Relaxed structures: La2NiSi3

One point defect at a time was put into La2NiSi3: Ni vacancy; La interstitial; H interstitial. The perfect cell has 24 atoms. Its lattice was held, and the atoms relaxed.

A neutral Ni vacancy in La2NiSi3 (P-6m2), 24-atom cell, relaxed in LDA (VASP):
{"group": "P-6m2", "cell": {"a": 8.05, "c": 8.51}, "sites": [["La", "2i", "2/3", "1/3", 0.254], ["La", "6n", 0.1662, 0.3325, 0.2406], ["Ni", "3j", 0.0056, 0.5028, 0], ["Si", "1b", 0, 0, 0.5], ["Si", "1c", "1/3", "2/3", 0], ["Si", "1d", "1/3", "2/3", 0.5], ["Si", "3j", 0.3642, 0.1821, 0], ["Si", "3k", 0.0017, 0.5009, 0.5], ["Si", "3k", 0.3323, 0.1661, 0.5]]}

A neutral La interstitial in La2NiSi3 (P-6m2), 24-atom cell, relaxed in LDA (VASP) (doubtful: the result may have an error that comes from the set-up or the analysis):
{"group": "P3m1", "cell": {"a": 8.05, "c": 8.51}, "sites": [["La", "1b", "1/3", "2/3", 0.2429], ["La", "1b", "1/3", "2/3", 0.755], ["La", "1c", "2/3", "1/3", 0.244], ["La", "3d", 0.2684, 0.1342, 0.2383], ["La", "3d", 0.327, 0.1635, 0.761], ["Ni", "1c", "2/3", "1/3", 0.9556], ["Ni", "3d", 0.1682, 0.3364, 0.9945], ["Si", "1a", 0, 0, 0.5203], ["Si", "1a", 0, 0, 0.9787], ["Si", "1c", "2/3", "1/3", 0.5739], ["Si", "3d", 0.0007, 0.5003, 0.0018], ["Si", "3d", 0.1688, 0.3377, 0.5091], ["Si", "3d", 0.5046, 0.0091, 0.4858]]}

A neutral H interstitial in La2NiSi3 (P-6m2), 24-atom cell, relaxed in LDA (VASP):
{"group": "P3m1", "cell": {"a": 8.05, "c": 8.51}, "sites": [["H", "1a", 0, 0, 0.1885], ["La", "1c", "2/3", "1/3", 0.2336], ["La", "1c", "2/3", "1/3", 0.7467], ["La", "3d", 0.1666, 0.3333, 0.7486], ["La", "3d", 0.1674, 0.3349, 0.237], ["Ni", "1a", 0, 0, 0.0027], ["Ni", "3d", 0.5007, 0.0013, 0.9908], ["Si", "1a", 0, 0, 0.5012], ["Si", "1b", "1/3", "2/3", 0.4941], ["Si", "1b", "1/3", "2/3", 0.9934], ["Si", "3d", 0.0002, 0.5001, 0.4937], ["Si", "3d", 0.3329, 0.1664, 0.4881], ["Si", "3d", 0.3336, 0.1668, 0.9884]]}
